Computed properties of Mo2ReS3Se3 (Cm)

The starting structure is that of MoS2 (R3m), with 1/3 of the Mo replaced by Re and 1/2 of the S replaced by Se in one ordered arrangement.

Structure relaxed by PBE+D3(BJ) in the program GPAW.

Computing times, on virtual CPUs of a shared server
Method | k-points | One run
PBE+D3(BJ) (GPAW) | 11×11×11 | 14 min on 8 CPUs
One run is the wall time to compute the 9-atom cell from scratch, at fixed geometry with those k-points, plus any analysis of its bands, orbitals and charges, which differs between methods.

The density of states is a broadened average over interpolated bands, and can be 20% or more from the value at the Fermi level itself. The formation energy's elemental references include the S8 molecule.

The crystal is monoclinic (Cm). Its primitive cell in JSON:
{"lattice_angstrom": [[0.0, -3.1864, 0.0], [-6.2839, 1.5932, -0.0355], [-1.1594, 1.5932, -8.2051]], "species": ["S", "S", "S", "Se", "Se", "Se", "Mo", "Mo", "Re"], "fractional": [[0.8948, 0.2601, 0.5294], [0.6656, 0.748, 0.5832], [0.5528, 0.2443, 0.8613], [0.234, 0.2778, 0.1901], [0.9924, 0.7297, 0.2551], [0.3201, 0.7247, 0.9155], [0.6725, 0.0051, 0.3399], [0.3311, 0.0029, 0.6594], [0.0007, 0.0015, 0.0]]}

Method | Formation energy (eV/atom) | Volume per atom (Å³) | Density of states at E_F (states/eV per atom)
PBE+D3(BJ) | −0.653 | 18.24 | 0.46

It has no band gap in PBE+D3(BJ), and the states at the Fermi level are mainly Mo d and Re d.